Crystal record: Sc2Fe3Si (P63/mmc)

The starting structure is Materials Project mp-1102564.

VASP relaxed the atoms and the lattice in PBE, with PBE PAW potentials (Si, Sc_sv, Fe_pv), a 520 eV cutoff, Gaussian smearing of 0.1 eV and 6×6×2 k-points along the computed cell's own vectors. The spins are collinear and spin–orbit coupling is left out, so no moment has an orbital part. An atom's moment is the part within a sphere round it, so the atoms' moments needn't add up to the cell's. In a test, such moments on V to Ni lay typically 0.2 to 0.4 μB from measured ordered moments. In a test, a search of spin orders like the one below ended with antiparallel spins for three in four known antiferromagnets, and with parallel ones for seven in eight ferromagnets.

Computing times, on virtual CPUs of a shared Intel Xeon server
Method | k-points | Work | Runs | Total CPU time
PBE (VASP) | 6×6×2 | 1 cell of 24 atoms, relaxed | 7 | 3.9 h
A total includes any relaxation, mostly from another method's geometry, and further runs for band edges, spin states, other properties or references, whose cells and meshes can differ.

The PBE formation energy is against the pure elements, each relaxed by the same method, and has no fitted corrections. In a test on known compounds, such values lay typically 0.05 eV per atom from measured enthalpies, and over 0.18 in one case of ten. It doesn't show whether the crystal is stable against other compounds.

The crystal is hexagonal (P63/mmc). Its 24-atom cell in fractional coordinates:
a, b, c = 4.986, 4.986, 15.755 Å; α, β, γ = 90°, 90°, 120°
Si 0 0 0.25
Si 0 0 0
Si 0 0 0.75
Si 0 0 0.5
Sc 0.3333 0.6667 0.4686
Sc 0.6667 0.3333 0.0314
Sc 0.6667 0.3333 0.2186
Sc 0.3333 0.6667 0.2814
Sc 0.3333 0.6667 0.9686
Sc 0.6667 0.3333 0.5314
Sc 0.6667 0.3333 0.7186
Sc 0.3333 0.6667 0.7814
Fe 0.1718 0.8282 0.125
Fe 0.1718 0.3435 0.125
Fe 0.6565 0.8282 0.125
Fe 0.8282 0.1718 0.375
Fe 0.8282 0.6565 0.375
Fe 0.3435 0.1718 0.375
Fe 0.1718 0.8282 0.625
Fe 0.1718 0.3435 0.625
Fe 0.6565 0.8282 0.625
Fe 0.8282 0.1718 0.875
Fe 0.8282 0.6565 0.875
Fe 0.3435 0.1718 0.875

Spin moments in μB, in the same order of atoms:
PBE: −0.05 0.00 0.05 0.00 −0.10 −0.10 −0.30 −0.30 0.10 0.10 0.30 0.30 1.60 1.60 1.60 1.60 1.60 1.60 −1.60 −1.60 −1.60 −1.60 −1.60 −1.60

Net spin moment of the 24-atom cell: PBE gives 0.00 μB
Formation energy: PBE gives −0.509 eV/atom
Volume: PBE gives 14.13 Å³ per atom

In PBE the state given has antiparallel spins that cancel, and no gap or one of under 0.1 eV. Its spins started with sizes of 3 μB on Fe. The cell was doubled to hold this order. The crystal was first relaxed from a start with parallel spins, and two other patterns of signs were then tried at that geometry. The lower lay 4 meV per atom of Fe below the first state, so it was relaxed in its turn and is the one given. The first had parallel spins, with a net moment of 15.11 μB for this cell. So small a difference leaves the true order open. The relaxation kept the symmetry of the atoms and their starting spins. Any distortions of under 0.02 Å were then averaged out.